Computed properties of Sn3Ge4Si2C (Cm)

This crystal was modelled from Sn3Ge4Si3 (Cm; itself made from Ge by substitution) by replacing 33.3% of the Si by C in an ordered pattern.

Method
The geometry is from PBE (GPAW, 550 eV cutoff) under symmetry constraints. Values from the machine-learned potential MACE-MPA-0 follow a separate relaxation.

Computing times, on virtual CPUs of a shared server
Method | k-points | One run
PBE (GPAW) | 8×8×8 | 6.8 min on 8 CPUs
LAK (VASP) | 8×8×8 | not given
MACE-MPA-0 | n/a | under 1 s on 1 CPU
One run is the wall time to compute the 10-atom cell from scratch, at fixed geometry with those k-points, plus any analysis of its bands, orbitals and charges, which differs between methods.

The density of states is a broadened average over interpolated bands, and can be 20% or more from the value at the Fermi level itself. The formation energy's elemental references include diamond-cubic C.

Structure
The crystal is monoclinic (Cm). Its primitive cell in JSON:
{"lattice_angstrom": [[-4.0608, 0.0, 0.0], [2.0304, -3.245, 5.7908], [2.0304, 6.7253, 5.8821]], "species": ["C", "Si", "Si", "Ge", "Ge", "Ge", "Ge", "Sn", "Sn", "Sn"], "fractional": [[0.1885, 0.594, 0.783], [0.7973, 0.413, 0.1815], [0.4074, 0.1928, 0.6221], [0.994, 0.0126, 0.9754], [0.6164, 0.7968, 0.436], [0.2099, 0.8266, 0.5931], [0.0222, 0.3, 0.7444], [0.596, 0.035, 0.157], [0.7729, 0.6415, 0.9043], [0.3953, 0.4377, 0.353]]}

Properties
Property | PBE | MACE-MPA-0
Formation energy (eV/atom) | 0.280 | 0.264
Volume per atom (Å³) | 23.57 | 23.25
Bulk modulus (GPa) | n/a | 61
Density of states within 0.4 eV of E_F (states/eV per atom) | 0.08 | n/a

It has no band gap in PBE.

Stability
At 0 K, MACE-MPA-0 finds no imaginary vibration in a supercell of 80 atoms. In PBE it is unstable against its elements.